Relaxed structures: CuPd15Ag20

A second Cu atom was put on Pd sites at different distances from the first, in Cu-doped Pd4Ag5. All runs used one cell of 36 atoms, in which the atoms and the lattice relaxed.

CuPd15Ag20 (Cm), relaxed in r2SCAN:
{"group": "Cm", "cell": {"a": 16.942, "b": 8.051, "c": 8.875, "beta": 107.39}, "sites": [["Ag", "2a", 0.0002, 0.5, 0], ["Ag", "2a", 0.0008, 0, 0], ["Ag", "2a", 0.1109, 0, 0.6694], ["Ag", "2a", 0.1122, 0.5, 0.6687], ["Ag", "2a", 0.1683, 0.5, 0.0025], ["Ag", "2a", 0.1687, 0, 0.0004], ["Ag", "2a", 0.3324, 0, 0.9982], ["Ag", "2a", 0.3326, 0.5, 0.9956], ["Ag", "2a", 0.3882, 0, 0.3313], ["Ag", "2a", 0.3883, 0.5, 0.3303], ["Ag", "4b", 0.1119, 0.2502, 0.1694], ["Ag", "4b", 0.1676, 0.2507, 0.502], ["Ag", "4b", 0.3314, 0.2515, 0.5002], ["Ag", "4b", 0.3883, 0.2511, 0.8302], ["Ag", "4b", 0.4994, 0.2503, 0.5003], ["Cu", "2a", 0.2773, 0.5, 0.6662], ["Pd", "2a", 0.0556, 0.5, 0.3334], ["Pd", "2a", 0.0557, 0, 0.3333], ["Pd", "2a", 0.2222, 0, 0.3334], ["Pd", "2a", 0.2229, 0.5, 0.3391], ["Pd", "2a", 0.2775, 0, 0.6674], ["Pd", "2a", 0.4412, 0.5, 0.6667], ["Pd", "2a", 0.4442, 0, 0.6671], ["Pd", "4b", 0.0559, 0.2501, 0.833], ["Pd", "4b", 0.2232, 0.2546, 0.8298], ["Pd", "4b", 0.2782, 0.2508, 0.167], ["Pd", "4b", 0.4445, 0.2501, 0.1668]]}

CuPd15Ag20 (Cm), relaxed in PBEsol:
{"group": "Cm", "cell": {"a": 16.769, "b": 7.965, "c": 8.802, "beta": 107.7}, "sites": [["Ag", "2a", 0, 0.5, 0.9999], ["Ag", "2a", 0.0006, 0, 0], ["Ag", "2a", 0.1109, 0, 0.6689], ["Ag", "2a", 0.1122, 0.5, 0.6684], ["Ag", "2a", 0.1681, 0.5, 0.0021], ["Ag", "2a", 0.1684, 0, 0.0005], ["Ag", "2a", 0.3325, 0.5, 0.9958], ["Ag", "2a", 0.3325, 0, 0.9984], ["Ag", "2a", 0.3884, 0, 0.3318], ["Ag", "2a", 0.3885, 0.5, 0.3308], ["Ag", "4b", 0.1118, 0.2501, 0.1689], ["Ag", "4b", 0.1678, 0.2511, 0.502], ["Ag", "4b", 0.3316, 0.2516, 0.5003], ["Ag", "4b", 0.3882, 0.2514, 0.8304], ["Ag", "4b", 0.4996, 0.2502, 0.5002], ["Cu", "2a", 0.2775, 0.5, 0.6664], ["Pd", "2a", 0.0557, 0.5, 0.333], ["Pd", "2a", 0.0558, 0, 0.3331], ["Pd", "2a", 0.2222, 0, 0.3336], ["Pd", "2a", 0.2227, 0.5, 0.3377], ["Pd", "2a", 0.2776, 0, 0.6673], ["Pd", "2a", 0.4418, 0.5, 0.667], ["Pd", "2a", 0.4442, 0, 0.6674], ["Pd", "4b", 0.0557, 0.2501, 0.8327], ["Pd", "4b", 0.2229, 0.2534, 0.8304], ["Pd", "4b", 0.2782, 0.2506, 0.1671], ["Pd", "4b", 0.4445, 0.2501, 0.167]]}

CuPd7Ag10 (P-1), close pair, relaxed in r2SCAN:
{"group": "P-1", "cell": {"a": 8.054, "b": 8.858, "c": 9.357, "alpha": 105.82, "beta": 115.44, "gamma": 90.09}, "sites": [["Ag", "2i", 0.0127, 0.0789, 0.7715], ["Ag", "2i", 0.0424, 0.2517, 0.337], ["Ag", "2i", 0.1248, 0.7502, 0.9996], ["Ag", "2i", 0.2042, 0.2417, 0.662], ["Ag", "2i", 0.2366, 0.4194, 0.2238], ["Ag", "2i", 0.2627, 0.5792, 0.7759], ["Ag", "2i", 0.2925, 0.7523, 0.3355], ["Ag", "2i", 0.3756, 0.2495, 0.001], ["Ag", "2i", 0.4565, 0.7499, 0.6626], ["Ag", "2i", 0.4868, 0.9202, 0.2223], ["Cu", "2i", 0.1537, 0.915, 0.5556], ["Pd", "2i", 0.0697, 0.4158, 0.8885], ["Pd", "2i", 0.0973, 0.5894, 0.4458], ["Pd", "2i", 0.1801, 0.0826, 0.1108], ["Pd", "2i", 0.3162, 0.9162, 0.8824], ["Pd", "2i", 0.3443, 0.0798, 0.4466], ["Pd", "2i", 0.4017, 0.4162, 0.5558], ["Pd", "2i", 0.4314, 0.5837, 0.1116]]}

CuPd7Ag10 (P-1), close pair, relaxed in PBEsol:
{"group": "P-1", "cell": {"a": 7.968, "b": 8.785, "c": 9.264, "alpha": 106.11, "beta": 115.43, "gamma": 90.07}, "sites": [["Ag", "2i", 0.0128, 0.0792, 0.7715], ["Ag", "2i", 0.042, 0.2514, 0.3365], ["Ag", "2i", 0.1249, 0.7503, 0.0001], ["Ag", "2i", 0.204, 0.2421, 0.6617], ["Ag", "2i", 0.2365, 0.419, 0.2236], ["Ag", "2i", 0.2629, 0.5797, 0.7762], ["Ag", "2i", 0.2921, 0.7523, 0.3357], ["Ag", "2i", 0.3753, 0.2496, 0.0006], ["Ag", "2i", 0.4563, 0.7498, 0.6631], ["Ag", "2i", 0.4874, 0.9199, 0.2227], ["Cu", "2i", 0.1539, 0.9153, 0.5559], ["Pd", "2i", 0.0697, 0.4162, 0.8885], ["Pd", "2i", 0.0972, 0.588, 0.4453], ["Pd", "2i", 0.1801, 0.0824, 0.1108], ["Pd", "2i", 0.3169, 0.9167, 0.8838], ["Pd", "2i", 0.3451, 0.0805, 0.4459], ["Pd", "2i", 0.402, 0.4161, 0.5559], ["Pd", "2i", 0.4315, 0.5835, 0.1118]]}

CuPd7Ag10 (Cm), middle pair, relaxed in r2SCAN:
{"group": "Cm", "cell": {"a": 16.932, "b": 8.018, "c": 8.888, "beta": 107.74}, "sites": [["Ag", "2a", 0.001, 0.5, 0.0011], ["Ag", "2a", 0.0011, 0, 0.0011], ["Ag", "2a", 0.1109, 0, 0.6691], ["Ag", "2a", 0.1115, 0.5, 0.665], ["Ag", "2a", 0.1686, 0, 0.0006], ["Ag", "2a", 0.1687, 0.5, 0.0014], ["Ag", "2a", 0.3326, 0, 0.9983], ["Ag", "2a", 0.3337, 0.5, 0.9973], ["Ag", "2a", 0.3882, 0.5, 0.3305], ["Ag", "2a", 0.3889, 0, 0.3324], ["Ag", "4b", 0.1118, 0.2521, 0.1703], ["Ag", "4b", 0.1664, 0.2523, 0.5006], ["Ag", "4b", 0.3309, 0.2522, 0.5002], ["Ag", "4b", 0.3886, 0.2513, 0.8309], ["Ag", "4b", 0.4997, 0.2482, 0.4998], ["Cu", "2a", 0.0543, 0.5, 0.3284], ["Cu", "2a", 0.2771, 0.5, 0.6663], ["Pd", "2a", 0.0554, 0, 0.3334], ["Pd", "2a", 0.22, 0.5, 0.3386], ["Pd", "2a", 0.2219, 0, 0.3334], ["Pd", "2a", 0.2771, 0, 0.6667], ["Pd", "2a", 0.4416, 0.5, 0.6668], ["Pd", "2a", 0.444, 0, 0.6673], ["Pd", "4b", 0.056, 0.2504, 0.8329], ["Pd", "4b", 0.2233, 0.255, 0.8294], ["Pd", "4b", 0.2783, 0.2509, 0.1671], ["Pd", "4b", 0.4466, 0.2454, 0.1701]]}

CuPd7Ag10 (Cm), middle pair, relaxed in PBEsol:
{"group": "Cm", "cell": {"a": 16.754, "b": 7.943, "c": 8.802, "beta": 107.95}, "sites": [["Ag", "2a", 0.0008, 0.5, 0.0015], ["Ag", "2a", 0.0009, 0, 0.0009], ["Ag", "2a", 0.1108, 0, 0.6685], ["Ag", "2a", 0.1116, 0.5, 0.665], ["Ag", "2a", 0.1683, 0, 0.0006], ["Ag", "2a", 0.1684, 0.5, 0.0011], ["Ag", "2a", 0.3327, 0, 0.9985], ["Ag", "2a", 0.3334, 0.5, 0.9972], ["Ag", "2a", 0.3884, 0.5, 0.331], ["Ag", "2a", 0.3891, 0, 0.3326], ["Ag", "4b", 0.1116, 0.2521, 0.1699], ["Ag", "4b", 0.1666, 0.2527, 0.5006], ["Ag", "4b", 0.3313, 0.2521, 0.5002], ["Ag", "4b", 0.3884, 0.2514, 0.831], ["Ag", "4b", 0.4999, 0.2482, 0.4996], ["Cu", "2a", 0.0547, 0.5, 0.3294], ["Cu", "2a", 0.2774, 0.5, 0.6664], ["Pd", "2a", 0.0556, 0, 0.3331], ["Pd", "2a", 0.2205, 0.5, 0.3374], ["Pd", "2a", 0.2219, 0, 0.3335], ["Pd", "2a", 0.2772, 0, 0.6666], ["Pd", "2a", 0.4421, 0.5, 0.6671], ["Pd", "2a", 0.4441, 0, 0.6677], ["Pd", "4b", 0.0558, 0.2505, 0.8327], ["Pd", "4b", 0.223, 0.2538, 0.83], ["Pd", "4b", 0.2783, 0.2506, 0.1672], ["Pd", "4b", 0.4462, 0.2464, 0.1698]]}

CuPd7Ag10 (P1), far pair, relaxed in r2SCAN:
36
Lattice="0 -8.0176 -0.0004 8.8885 0 -0.0161 -2.5687 -4.0083 8.068" pbc="T T T"
Ag 4.435 -2.003 -0.005
Pd 2.648 -7.989 0.908
Pd 7.119 -6.014 0.881
Pd 2.654 -4.044 0.863
Pd 7.125 -2.003 0.878
Ag 5.375 -8.017 1.785
Ag 0.93 -6.023 1.791
Ag 5.365 -4.01 1.788
Ag 0.936 -1.992 1.806
Ag -0.821 -8.022 2.708
Ag 3.575 -6.025 2.708
Ag -0.847 -4.006 2.708
Ag 3.573 -1.992 2.696
Cu 1.821 -8.017 3.589
Pd 6.269 -6.02 3.573
Pd 1.812 -4.007 3.583
Pd 6.264 -1.998 3.569
Pd 0.072 -9.993 4.506
Pd 4.456 -8.018 4.459
Pd 0.088 -6.049 4.469
Pd 4.5 -4.007 4.47
Ag 2.725 -10.013 5.344
Ag 7.17 -8.031 5.356
Ag 2.717 -6.019 5.354
Ag -1.702 -3.995 5.365
Ag 5.414 -10.02 6.255
Ag 0.943 -8.029 6.259
Ag 5.393 -6.014 6.25
Ag 0.928 -3.992 6.277
Cu -0.761 -10.02 7.188
Pd 3.645 -8.02 7.157
Pd -0.801 -6.012 7.171
Pd 3.645 -4.005 7.154
Ag -2.556 -12.006 8.05
Ag 1.862 -10.025 8.053
Ag -2.559 -8.035 8.061

CuPd7Ag10 (P1), far pair, relaxed in PBEsol:
36
Lattice="0.0002 -7.9394 -0.0004 8.8035 -0.0003 -0.032 -2.5585 -3.9693 7.9819" pbc="T T T"
Ag 4.395 -1.984 -0.015
Pd 2.623 -7.916 0.889
Pd 7.046 -5.956 0.859
Pd 2.628 -3.999 0.854
Pd 7.052 -1.983 0.856
Ag 5.318 -7.939 1.754
Ag 0.917 -5.965 1.768
Ag 5.307 -3.971 1.757
Ag 0.92 -1.972 1.785
Ag -0.819 -7.942 2.68
Ag 3.537 -5.968 2.668
Ag -0.844 -3.968 2.677
Ag 3.535 -1.972 2.657
Cu 1.797 -7.939 3.542
Pd 6.202 -5.96 3.522
Pd 1.79 -3.969 3.539
Pd 6.199 -1.98 3.517
Pd 4.416 -7.94 4.404
Pd 0.073 -5.981 4.422
Pd 4.448 -3.968 4.412
Pd 0.061 -9.902 4.452
Ag 2.69 -9.913 5.279
Ag 7.095 -7.954 5.286
Ag 2.682 -5.964 5.288
Ag -1.697 -3.956 5.311
Ag 5.354 -9.923 6.177
Ag 0.925 -7.951 6.186
Ag 5.333 -5.955 6.173
Ag 0.913 -3.954 6.205
Cu -0.774 -9.923 7.103
Pd 3.6 -7.943 7.07
Pd -0.803 -5.954 7.093
Pd 3.599 -3.966 7.066
Ag -2.546 -11.89 7.968
Ag 1.827 -9.926 7.958
Ag -2.549 -7.956 7.977
